Relaxed structures: Rh4NiZn

Films of Rh4NiZn were cut with (010) or (100) faces. Each has the bulk's composition, and bare surfaces. Indices refer to the conventional cell of the ordered crystal (C2/m). The in-plane lattice was held at the bulk's, and all atoms relaxed.

The (100) surface of Rh4NiZn (C2/m), 13.0 Å film, relaxed in r2SCAN:
36
Lattice="4.584 0 0 0 7.9066 0 0 0 23.8321" pbc="T T F"
Zn 3.002 0 6.314
Rh 0.73 1.315 6.538
Rh 3.006 2.663 6.521
Rh 3.006 5.244 6.521
Rh 0.73 6.592 6.538
Ni 0.713 3.953 6.585
Rh 3.733 1.269 8.632
Rh 3.733 6.637 8.632
Ni 1.461 0 8.676
Rh 1.446 2.648 8.67
Zn 3.73 3.953 8.667
Rh 1.446 5.259 8.67
Zn 4.46 0 10.848
Rh 2.168 1.322 10.821
Rh 4.456 2.637 10.811
Ni 2.162 3.953 10.831
Rh 4.456 5.269 10.811
Rh 2.168 6.585 10.821
Ni 2.873 0 13.002
Rh 0.579 1.316 13.021
Rh 2.867 2.631 13.011
Zn 0.575 3.953 12.984
Rh 2.867 5.275 13.011
Rh 0.579 6.591 13.021
Zn 1.305 0 15.165
Rh 3.589 1.306 15.162
Rh 1.303 2.684 15.2
Ni 3.574 3.953 15.156
Rh 1.303 5.223 15.2
Rh 3.589 6.601 15.162
Ni 4.322 0 17.247
Rh 2.029 1.29 17.311
Rh 4.305 2.639 17.294
Rh 4.305 5.268 17.294
Rh 2.029 6.616 17.311
Zn 2.033 3.953 17.519

The (100) surface of Rh4NiZn (C2/m), 13.0 Å film, relaxed in PBEsol:
36
Lattice="4.5652 0 0 0 7.866 0 0 0 23.8321" pbc="T T F"
Zn 2.976 0 6.333
Rh 2.979 2.649 6.547
Rh 2.979 5.217 6.547
Rh 0.712 1.309 6.563
Ni 0.698 3.933 6.602
Rh 0.712 6.557 6.563
Ni 1.442 0 8.689
Rh 3.706 1.269 8.651
Rh 1.428 2.63 8.685
Zn 3.703 3.933 8.686
Rh 1.428 5.236 8.685
Rh 3.706 6.597 8.651
Zn 4.439 0 10.848
Rh 2.156 1.317 10.827
Rh 4.435 2.623 10.821
Ni 2.148 3.933 10.837
Rh 4.435 5.243 10.821
Rh 2.156 6.549 10.827
Ni 2.866 0 12.995
Rh 0.58 1.31 13.011
Rh 2.858 2.616 13.005
Zn 0.576 3.933 12.984
Rh 2.858 5.25 13.005
Rh 0.58 6.556 13.011
Zn 1.311 0 15.147
Rh 3.586 1.303 15.147
Ni 3.572 3.933 15.143
Rh 3.586 6.563 15.147
Rh 1.308 2.664 15.182
Rh 1.308 5.202 15.182
Ni 4.317 0 17.23
Rh 2.036 1.284 17.285
Rh 4.302 2.624 17.269
Rh 4.302 5.242 17.269
Rh 2.036 6.582 17.285
Zn 2.038 3.933 17.499

The (100) surface of Rh4NiZn (C2/m), 13.0 Å film, relaxed in r2SCAN+rVV10:
36
Lattice="4.5678 0 0 0 7.8829 0 0 0 23.8321" pbc="T T F"
Zn 2.994 0 6.324
Rh 2.998 2.655 6.535
Rh 2.998 5.228 6.535
Rh 0.73 1.31 6.552
Ni 0.712 3.941 6.596
Rh 0.73 6.572 6.552
Rh 3.72 1.266 8.643
Rh 3.72 6.617 8.643
Ni 1.456 0 8.686
Rh 1.442 2.64 8.68
Zn 3.718 3.941 8.677
Rh 1.442 5.243 8.68
Rh 2.161 1.317 10.825
Rh 4.44 2.63 10.815
Ni 2.155 3.941 10.835
Rh 4.44 5.253 10.815
Rh 2.161 6.566 10.825
Zn 4.444 0 10.851
Ni 2.863 0 12.997
Rh 0.577 1.311 13.017
Rh 2.857 2.625 13.007
Zn 0.573 3.941 12.981
Rh 2.857 5.258 13.007
Rh 0.577 6.572 13.017
Ni 3.561 3.941 15.146
Zn 1.3 0 15.155
Rh 3.575 1.302 15.152
Rh 1.297 2.675 15.189
Rh 1.297 5.208 15.189
Rh 3.575 6.581 15.152
Ni 4.306 0 17.236
Rh 2.02 1.286 17.297
Rh 4.287 2.631 17.28
Rh 4.287 5.252 17.28
Rh 2.02 6.596 17.297
Zn 2.023 3.941 17.508
